Relaxed structures: Y2AuCuSi2

Films of Y2AuCuSi2 with (11-20) faces were cut to different thicknesses. Each has the bulk's composition, and bare surfaces. The in-plane lattice was held at the bulk's, and all atoms relaxed.

The (11-20) surface of Y2AuCuSi2 (P-6m2), 4.2 Å film, relaxed in r2SCAN:
12
Lattice="7.8099 0 0 0 7.2476 0 0 0 15.0849" pbc="T T F"
Si 3.905 1.421 6.378
Au 3.905 6.15 6.395
Cu 0 0.993 6.492
Si 0 5.858 6.615
Y 1.966 3.66 6.83
Y 5.844 3.66 6.83
Y 1.966 0.036 8.255
Y 5.844 0.036 8.255
Si 0 2.235 8.47
Cu 0 4.617 8.592
Au 3.905 2.526 8.69
Si 3.905 5.045 8.707

The (11-20) surface of Y2AuCuSi2 (P-6m2), 4.2 Å film, relaxed in PBEsol:
12
Lattice="7.6085 0 0 0 7.2292 0 0 0 15.0849" pbc="T T F"
Si 3.804 1.395 6.382
Au 3.804 6.11 6.393
Cu 0 1.025 6.498
Si 0 5.865 6.594
Y 1.917 3.646 6.816
Y 5.692 3.646 6.816
Y 1.917 0.031 8.269
Y 5.692 0.031 8.269
Si 0 2.251 8.491
Cu 0 4.64 8.587
Au 3.804 2.496 8.692
Si 3.804 5.01 8.702

The (11-20) surface of Y2AuCuSi2 (P-6m2), 6.3 Å film, relaxed in r2SCAN:
18
Lattice="7.8099 0 0 0 7.2476 0 0 0 17.1698" pbc="T T F"
Si 3.905 1.449 6.223
Si 0 5.885 6.486
Y 1.951 3.688 6.644
Y 5.858 3.688 6.644
Au 3.905 6.266 6.56
Cu 0 0.971 6.734
Au 3.905 2.226 8.585
Si 0 2.475 8.585
Si 3.905 4.718 8.585
Cu 0 4.829 8.585
Y 1.899 7.167 8.585
Y 5.911 7.167 8.585
Cu 0 0.971 10.435
Y 1.951 3.688 10.526
Y 5.858 3.688 10.526
Au 3.905 6.266 10.61
Si 0 5.885 10.684
Si 3.905 1.449 10.947

The (11-20) surface of Y2AuCuSi2 (P-6m2), 6.3 Å film, relaxed in PBEsol:
18
Lattice="7.6085 0 0 0 7.2292 0 0 0 17.1698" pbc="T T F"
Si 3.804 1.401 6.236
Si 0 5.912 6.491
Au 3.804 6.205 6.546
Y 1.889 3.663 6.637
Y 5.72 3.663 6.637
Cu 0 1.025 6.703
Au 3.804 2.218 8.585
Si 0 2.461 8.585
Si 3.804 4.711 8.585
Cu 0 4.832 8.585
Y 1.853 7.167 8.585
Y 5.756 7.167 8.585
Cu 0 1.025 10.467
Y 1.889 3.663 10.533
Y 5.72 3.663 10.533
Au 3.804 6.205 10.624
Si 0 5.912 10.678
Si 3.804 1.401 10.933

The (11-20) surface of Y2AuCuSi2 (P-6m2), 8.3 Å film, relaxed in r2SCAN:
24
Lattice="7.8099 0 0 0 7.2476 0 0 0 19.2546" pbc="T T F"
Si 3.905 1.462 6.281
Au 3.905 6.281 6.504
Si 0 5.87 6.634
Cu 0 0.977 6.683
Y 1.944 3.679 6.659
Y 5.866 3.679 6.659
Si 0 2.434 8.529
Si 3.905 4.784 8.507
Au 3.905 2.322 8.641
Y 1.914 7.222 8.555
Y 5.896 7.222 8.555
Cu 0 4.8 8.731
Cu 0 1.176 10.524
Au 3.905 5.946 10.614
Si 3.905 1.161 10.748
Y 1.914 3.598 10.699
Y 5.896 3.598 10.699
Si 0 6.058 10.726
Y 1.944 0.056 12.596
Y 5.866 0.056 12.596
Si 0 2.247 12.62
Cu 0 4.601 12.572
Au 3.905 2.657 12.751
Si 3.905 5.086 12.974

The (11-20) surface of Y2AuCuSi2 (P-6m2), 8.3 Å film, relaxed in PBEsol:
24
Lattice="7.6085 0 0 0 7.2292 0 0 0 19.2546" pbc="T T F"
Si 3.804 1.436 6.284
Au 3.804 6.244 6.501
Si 0 5.873 6.628
Cu 0 0.996 6.677
Y 1.891 3.664 6.661
Y 5.717 3.664 6.661
Si 0 2.429 8.54
Si 3.804 4.775 8.513
Au 3.804 2.317 8.636
Y 1.866 7.206 8.563
Y 5.742 7.206 8.563
Cu 0 4.795 8.722
Cu 0 1.181 10.532
Au 3.804 5.932 10.619
Si 3.804 1.16 10.742
Y 1.866 3.591 10.692
Y 5.742 3.591 10.692
Si 0 6.044 10.715
Y 1.891 0.049 12.593
Y 5.717 0.049 12.593
Si 0 2.259 12.627
Cu 0 4.611 12.578
Au 3.804 2.629 12.754
Si 3.804 5.051 12.971
